Relaxed structures: TaMo3S8

One point defect at a time was put into TaMo3S8: Mo vacancy (site 1 of 2); Ta-on-Mo antisite (site 1 of 2); H interstitial. The perfect cell has 36 atoms. Its lattice was held, and the atoms relaxed.

A neutral Mo vacancy (site 1 of 2) in TaMo3S8 (P-6m2), 36-atom cell, relaxed in PBE+D3(BJ) (GPAW):
{"group": "P31m", "cell": {"a": 5.528, "c": 24.01}, "sites": [["Mo", "1a", 0, 0, 0.7496], ["Mo", "2b", "1/3", "2/3", 0.2492], ["Mo", "2b", "1/3", "2/3", 0.7496], ["Mo", "3c", 0, 0.6664, 0.4985], ["S", "1a", 0, 0, 0.0687], ["S", "1a", 0, 0, 0.4339], ["S", "1a", 0, 0, 0.5631], ["S", "1a", 0, 0, 0.9349], ["S", "2b", "1/3", "2/3", 0.0689], ["S", "2b", "1/3", "2/3", 0.4339], ["S", "2b", "1/3", "2/3", 0.5632], ["S", "2b", "1/3", "2/3", 0.9347], ["S", "3c", 0, 0.6472, 0.3145], ["S", "3c", 0, 0.6547, 0.1858], ["S", "3c", 0, 0.6666, 0.8142], ["S", "3c", 0, 0.6667, 0.685], ["Ta", "3c", 0, 0.6663, 0.0019]]}

A neutral Ta-on-Mo antisite (site 1 of 2) in TaMo3S8 (P-6m2), 36-atom cell, relaxed in PBE+D3(BJ) (GPAW):
{"group": "P31m", "cell": {"a": 5.528, "c": 24.01}, "sites": [["Mo", "1a", 0, 0, 0.7492], ["Mo", "2b", "1/3", "2/3", 0.2512], ["Mo", "2b", "1/3", "2/3", 0.7492], ["Mo", "3c", 0, 0.6667, 0.4995], ["S", "1a", 0, 0, 0.0671], ["S", "1a", 0, 0, 0.4349], ["S", "1a", 0, 0, 0.5641], ["S", "1a", 0, 0, 0.9332], ["S", "2b", "1/3", "2/3", 0.0671], ["S", "2b", "1/3", "2/3", 0.4349], ["S", "2b", "1/3", "2/3", 0.5641], ["S", "2b", "1/3", "2/3", 0.9331], ["S", "3c", 0, 0.6606, 0.186], ["S", "3c", 0, 0.6611, 0.3163], ["S", "3c", 0, 0.6667, 0.8138], ["S", "3c", 0, 0.6667, 0.6846], ["Ta", "1a", 0, 0, 0.2511], ["Ta", "3c", 0, 0.6667, 0.0002]]}

A neutral H interstitial in TaMo3S8 (P-6m2), 36-atom cell, relaxed in PBE+D3(BJ) (GPAW):
{"group": "P31m", "cell": {"a": 5.528, "c": 24.01}, "sites": [["H", "1a", 0, 0, 0.7522], ["Mo", "3c", 0, 0.3334, 0.5002], ["Mo", "3c", 0, 0.6638, 0.7512], ["Mo", "3c", 0, 0.6667, 0.2496], ["S", "3c", 0, 0.3333, 0.1849], ["S", "3c", 0, 0.3333, 0.3142], ["S", "3c", 0, 0.3373, 0.6855], ["S", "3c", 0, 0.3379, 0.8174], ["S", "3c", 0, 0.6667, 0.0655], ["S", "3c", 0, 0.6667, 0.4354], ["S", "3c", 0, 0.6667, 0.9317], ["S", "3c", 0, 0.6668, 0.5648], ["Ta", "3c", 0, 0.3334, 0.9988]]}
